Relaxed structures: PtNiSi

In PtNiSi, every Pt atom was replaced by Co, Ru, Pd or Ir. Each began in the structure of PtNiSi, and the atoms and the lattice relaxed within its symmetry.

PtNiSi (F-43m), unstable to distortion according to a learned potential, relaxed in PBE (VASP):
{"group": "F-43m", "cell": {"a": 5.614}, "sites": [["Ni", "4a", 0, 0, 0], ["Pt", "4c", 0.25, 0.25, 0.25], ["Si", "4d", 0.25, 0.25, 0.75]]}

CoNiSi (F-43m), spin-polarized, relaxed in PBE (VASP):
{"group": "F-43m", "cell": {"a": 5.362}, "sites": [["Co", "4c", 0.25, 0.25, 0.25], ["Ni", "4a", 0, 0, 0], ["Si", "4d", 0.25, 0.25, 0.75]]}

RuNiSi (F-43m), unstable to distortion according to a learned potential, relaxed in PBE (VASP):
{"group": "F-43m", "cell": {"a": 5.513}, "sites": [["Ni", "4a", 0, 0, 0], ["Ru", "4c", 0.25, 0.25, 0.25], ["Si", "4d", 0.25, 0.25, 0.75]]}

PdNiSi (F-43m), unstable to distortion according to a learned potential, relaxed in PBE (VASP):
{"group": "F-43m", "cell": {"a": 5.599}, "sites": [["Ni", "4a", 0, 0, 0], ["Pd", "4c", 0.25, 0.25, 0.25], ["Si", "4d", 0.25, 0.25, 0.75]]}

IrNiSi (F-43m), unstable to distortion according to a learned potential, relaxed in PBE (VASP):
{"group": "F-43m", "cell": {"a": 5.55}, "sites": [["Ir", "4c", 0.25, 0.25, 0.25], ["Ni", "4a", 0, 0, 0], ["Si", "4d", 0.25, 0.25, 0.75]]}

CoNiSi (F-43m), held on the lattice of PtNiSi, spin-polarized, relaxed in PBE (VASP):
{"group": "F-43m", "cell": {"a": 5.614}, "sites": [["Co", "4c", 0.25, 0.25, 0.25], ["Ni", "4a", 0, 0, 0], ["Si", "4d", 0.25, 0.25, 0.75]]}
